Computed properties of ZrCu5P (P4/mmm)

ZrCu5P was built from ZrIr5P (P4/mmm) by replacing Ir by Cu.

Our DFT code relaxed the cell in r2SCAN, with our DFT code's soft PAW datasets, plane waves to 500 eV, Gaussian smearing of 0.1 eV. A copy was also relaxed with the hybrid HSE06 (our DFT code), PBEsol (our DFT code) and the machine-learned potential PET-MAD-S 1.6.

Computing times, on virtual CPUs of a shared AMD EPYC server
Method | k-points | One run
r2SCAN (our DFT code) | 9×9×6 | 45 s on 1 CPU
r2SCAN (VASP) | 9×9×6 | not given
PBEsol (our DFT code) | 9×9×6 | 28 s on 1 CPU
r2SCAN+SOC (our DFT code) | 9×9×6 | 52 s on 2 CPUs
HSE06 (our DFT code) | 7×7×5 | 36 s on 4 CPUs
PET-MAD-S 1.6 | n/a | under 1 s on 1 CPU
One run is the wall time to compute the 7-atom cell from scratch, at fixed geometry with those k-points, plus any analysis of its bands, orbitals and charges, which differs between methods.

A machine-learned potential finds that this structure, once disturbed, distorts and gains at least 189 meV per atom. The formation energy's elemental references include orthorhombic P. HSE06 tends to make a metal's bands too wide and its moments too large, so a GGA is often nearer to measurement. The density of states is a broadened average over interpolated bands, and can be 20% or more from the value at the Fermi level itself.

The crystal is tetragonal (P4/mmm). Its primitive cell in POSCAR format:
ZrCu5P
1.0
3.8495 0 0
0 3.8495 0
0 0 6.7414
P Zr Cu
1 1 5
Direct
0.5 0.5 0.5
0 0 0
0.5 0.5 0
0 0.5 0.2944
0 0.5 0.7056
0.5 0 0.2944
0.5 0 0.7056

Property | r2SCAN | HSE06 | PBEsol | PET-MAD-S 1.6
Formation energy (eV/atom) | 0.077 | 0.122 | 0.061 | 0.066
Volume per atom (Å³) | 14.27 | 14.67 | 13.97 | 14.22
Bulk modulus (GPa) | n/a | 113 | 135 | 119
Density of states at E_F (states/eV per atom) | 0.64 | 0.55 | 0.67 | n/a
Shear modulus (GPa) | n/a | 22 | n/a | 18
Debye temperature from elasticity (K) | n/a | 245 | n/a | 218

It has no band gap in r2SCAN, and the states at the Fermi level are mainly Zr d and Cu d. It has none in HSE06 either.

At 0 K, PBEsol finds no imaginary vibration at the zone centre, though HSE06 finds it unstable, with imaginary vibration at the zone centre (down to 37i cm⁻¹). In r2SCAN it is unstable against its elements.